Relaxed structures: Sc3Ga2Al3N8

In Sc3Ga2Al3N8, every N atom was replaced by P or As. Each began in the structure of Sc3Ga2Al3N8, and the atoms and the lattice relaxed within its symmetry.

Sc3Ga2Al3N8 (Cmm2), relaxed in PBEsol (VASP):
{"group": "Cmm2", "cell": {"a": 6.466, "b": 6.475, "c": 9.21}, "sites": [["Al", "2b", 0, 0.5, 0.0137], ["Al", "4c", 0.25, 0.25, 0.2429], ["Ga", "2a", 0, 0, 0.0145], ["Ga", "2a", 0, 0, 0.4845], ["N", "4d", 0.2397, 0, 0.6174], ["N", "4d", 0.2429, 0.5, 0.1317], ["N", "4e", 0, 0.2408, 0.3545], ["N", "4e", 0, 0.257, 0.8968], ["Sc", "2b", 0, 0.5, 0.4871], ["Sc", "4c", 0.25, 0.25, 0.7569]]}

Sc3Ga2Al3P8 (Cmm2), relaxed in PBEsol (VASP):
{"group": "Cmm2", "cell": {"a": 7.877, "b": 7.878, "c": 11.451}, "sites": [["Al", "2b", 0, 0.5, 0.9908], ["Al", "4c", 0.25, 0.25, 0.7548], ["Ga", "2a", 0, 0, 0.5184], ["Ga", "2a", 0, 0, 0.9876], ["P", "4d", 0.2445, 0, 0.6382], ["P", "4d", 0.2498, 0, 0.1062], ["P", "4e", 0, 0.2321, 0.3837], ["P", "4e", 0, 0.252, 0.8717], ["Sc", "2b", 0, 0.5, 0.5026], ["Sc", "4c", 0.25, 0.25, 0.2458]]}

Sc3Ga2Al3As8 (Cmm2), relaxed in PBEsol (VASP):
{"group": "Cmm2", "cell": {"a": 8.156, "b": 8.169, "c": 11.854}, "sites": [["Al", "2b", 0, 0.5, 0.9919], ["Al", "4c", 0.25, 0.25, 0.7542], ["As", "4d", 0.248, 0, 0.6367], ["As", "4d", 0.2499, 0.5, 0.1086], ["As", "4e", 0, 0.2323, 0.3827], ["As", "4e", 0, 0.2521, 0.8719], ["Ga", "2a", 0, 0, 0.5187], ["Ga", "2a", 0, 0, 0.9888], ["Sc", "2b", 0, 0.5, 0.4993], ["Sc", "4c", 0.25, 0.25, 0.2464]]}
